Tetragonal Na5AuO2Te from first principles

This crystal was modelled from K5AuO2Te (P4/mmm) by replacing K by Na.

Method
Structure relaxed by r2SCAN in the program VASP. Also run on that structure: the hybrid HSE06 (VASP). Relaxed separately: PBEsol (VASP).

Computing times, on virtual CPUs of a shared Intel Xeon server
Method | k-points | One run
r2SCAN (VASP) | 6×6×4 | 3.9 min on 1 CPU
PBEsol (VASP) | 6×6×4 | 1.8 min on 1 CPU
r2SCAN+D3(BJ) (VASP) | 6×6×4 | 6.2 min on 1 CPU
TASK (VASP) | 6×6×4 | 3.5 min on 1 CPU
HSE06 (VASP) | 4×4×2 | 2.1 min on 16 CPUs
HSEsol (VASP) | 4×4×2 | 2.2 min on 16 CPUs
One run is the wall time to compute the 9-atom cell from scratch, at fixed geometry with those k-points, plus any analysis of its bands, orbitals and charges, which differs between methods.

Spin-orbit coupling is left out of the properties listed below, though the crystal holds Te. For the thermal conductivity, force constants were fitted to randomly displaced supercells, with k-meshes of their own, for the phonons' Boltzmann equation with three-phonon, four-phonon and isotope scattering. The crystal is perfect, ordered and at its 0 K volume, and conduction and scattering by electrons are left out. With r2SCAN or PBEsol, half of about 90 measured crystals came within a fifth and nine in ten within a factor of 2, not counting the softest and most anharmonic, for which no value is given. Heat that tunnels between modes is added, by Wigner's formula. Where no program gave Born charges under r2SCAN, PBEsol's were used, which in eleven tests changed a value by up to 4%. A learned potential lacks long-range dipole forces, and is typically 10 to 25% from DFT.

Structure
Tetragonal, P4/mmm (No. 123), with a = 4.696 Å, c = 8.669 Å
O 2g (0, 0, 0.269)
Na 1a (0, 0, 0), 4i (0, 1/2, 0.249)
Te 1c (1/2, 1/2, 0)
Au 1b (0, 0, 1/2)

Properties
Band gap (eV): r2SCAN gives 1.74, HSE06 gives 2.37, PBEsol gives 1.54
Formation energy (eV/atom): r2SCAN gives −1.217, PBEsol gives −1.050
Volume per atom (Å³): r2SCAN gives 21.24, PBEsol gives 21.33
Mean lattice thermal conductivity at 300 K (W/(m K)): r2SCAN gives 2.69, PBEsol gives 2.36

In r2SCAN the gap is indirect; the valence edge is mainly O p, Te p and Au d; the conduction edge is mainly O p and Au p.

Stability
At 0 K, PBEsol finds no imaginary vibration at the zone centre.